Relaxed structures: VN

Biaxial strain was applied to VN in the (0001) plane. Positive strain is tensile. The atoms and the rest of the lattice relaxed, so that the only stress is the imposed one.

VN (P63mc), +0.5% biaxial strain in the (0001) plane, relaxed in PBE (Quantum ESPRESSO):
{"group": "P6_3mc", "cell": {"a": 3.021, "c": 5.45}, "sites": [["N", "2b", "1/3", "2/3", 0.3638], ["V", "2b", "1/3", "2/3", 0.0212]]}

VN (P63mc), +1% biaxial strain in the (0001) plane, relaxed in PBE (Quantum ESPRESSO):
{"group": "P6_3mc", "cell": {"a": 3.036, "c": 5.427}, "sites": [["N", "2b", "1/3", "2/3", 0.3646], ["V", "2b", "1/3", "2/3", 0.0204]]}

VN (P63mc), +1.5% biaxial strain in the (0001) plane, relaxed in PBE (Quantum ESPRESSO):
{"group": "P6_3mc", "cell": {"a": 3.051, "c": 5.404}, "sites": [["N", "2b", "1/3", "2/3", 0.3654], ["V", "2b", "1/3", "2/3", 0.0196]]}

VN (P63mc), +1.5% biaxial strain in the (0001) plane, other dimensions held, relaxed in PBE (Quantum ESPRESSO):
{"group": "P6_3mc", "cell": {"a": 3.051, "c": 5.472}, "sites": [["N", "2b", "1/3", "2/3", 0.3644], ["V", "2b", "1/3", "2/3", 0.0206]]}
